Relaxed structures: ScNbCl8

In ScNbCl8, every Nb atom was replaced by V or Ta. Each began in the structure of ScNbCl8, and the atoms and the lattice relaxed within its symmetry.

ScVCl8 (P2), held on the lattice of ScNbCl8, relaxed in PBE+D3(BJ):
{"group": "P2", "cell": {"a": 6.112, "b": 7.274, "c": 6.231, "beta": 107.18}, "sites": [["Cl", "2e", 0.2071, 0.8524, 0.7303], ["Cl", "2e", 0.2267, 0.4078, 0.7201], ["Cl", "2e", 0.238, 0.6176, 0.2819], ["Cl", "2e", 0.2823, 0.1283, 0.2317], ["Sc", "1d", 0.5, 0.3285, 0.5], ["V", "1b", 0, 0.6594, 0.5]]}
